Crystal record: MgBeHg6S8 (F-43m)

This crystal was built from BeZn3S4 (P-43m) by replacing Zn by Hg, then replacing 50% of the Be by Mg in an ordered pattern.

Structure relaxed by HSE06 in the program VASP. Relaxed separately: r2SCAN (VASP) and the machine-learned potential PET-OMAD-S.

Computing times, on virtual CPUs of a shared Intel Xeon server
Method | k-points | One run
HSE06 (VASP) | 2×2×2 | 4.9 min on 4 CPUs
r2SCAN (VASP) | 5×5×5 | 3.9 min on 2 CPUs
MVS (VASP) | 5×5×5 | 6.8 min on 2 CPUs
revTPSS (VASP) | 5×5×5 | 25 min on 2 CPUs
HSE12 (VASP) | 2×2×2 | 2.7 min on 8 CPUs
PET-OMAD-S | n/a | under 1 s on 1 CPU
One run is the wall time to compute the 16-atom cell from scratch, at fixed geometry with those k-points, plus any analysis of its bands, orbitals and charges, which differs between methods. Semilocal runs correct the energies, forces and stresses of HSE06 (VASP) and HSE12 (VASP) for a coarse k-mesh, and a single run's time leaves them out.

Spin-orbit coupling is left out of the properties listed below, though the crystal holds Hg. The formation energy's elemental references include the S8 molecule. The HSE06 k-mesh is coarse, which can put its gap about 0.05 eV off.

Property | HSE06 | r2SCAN | PET-OMAD-S
Band gap (eV) | 1.40 | 0.78 | n/a
Formation energy (eV/atom) | −0.458 | −0.465 | −0.422
Volume per atom (Å³) | 23.84 | 23.90 | 23.21
Bulk modulus (GPa) | n/a | n/a | 61
Harmonic-mean electron mass (m_e) | 0.135 | 0.103 | n/a
Harmonic-mean hole mass (m_e) | 0.37 | 0.30 | n/a

In HSE06 the valence edge is mainly S p and Hg d; the conduction edge is mainly Hg s and S s. In GPAW, PBEsol gives a formation energy of −0.444 eV/atom (while in VASP it gives −0.403 eV/atom). PBEsol in the program VASP disagrees on the harmonic-mean hole mass, giving 0.80 m_e. Local-orbital PBEsol+D3(BJ) in the program GPAW disagrees on the band gap, giving 0.36 eV.

At 0 K, PET-OMAD-S finds no imaginary vibration at the zone centre. Its HSE06 energy of mixing from BeHg3S4 and MgHg3S4 in the P-43m structure is +17 meV/atom.

The crystal is cubic, F-43m (No. 216), with a = 11.513 Å. Its sites are Mg 4a (0, 0, 0); Be 4b (0, 0, 1/2); S 16e (0.1208, 0.1208, 0.1208), 16e (0.1104, 0.1104, 0.6104); Hg 24g (0.0022, 1/4, 3/4).